Relaxed structures: PbAl2SnO6

In PbAl2SnO6, every Pb atom was replaced by Ge, Sr or Ba. Each began in the structure of PbAl2SnO6, and the atoms and the lattice relaxed within its symmetry.

GeAl2SnO6 (R3), relaxed in PBE (GPAW):
{"group": "R3", "cell": {"a": 5.213, "c": 13.625}, "sites": [["Al", "3a", 0, 0, 0.2836], ["Al", "3a", 0, 0, 0.7828], ["Ge", "3a", 0, 0, 0.008], ["O", "9b", 0.0078, 0.6279, 0.5452], ["O", "9b", 0.0148, 0.4292, 0.0479], ["Sn", "3a", 0, 0, 0.4925]]}

BaAl2SnO6 (R3), held on the lattice of PbAl2SnO6, relaxed in PBE (GPAW):
{"group": "R3", "cell": {"a": 5.314, "c": 13.864}, "sites": [["Al", "3a", 0, 0, 0.2827], ["Al", "3a", 0, 0, 0.7831], ["Ba", "3a", 0, 0, 0.0289], ["O", "9b", 0.0134, 0.4769, 0.0471], ["O", "9b", 0.0488, 0.7078, 0.8729], ["Sn", "3a", 0, 0, 0.4913]]}
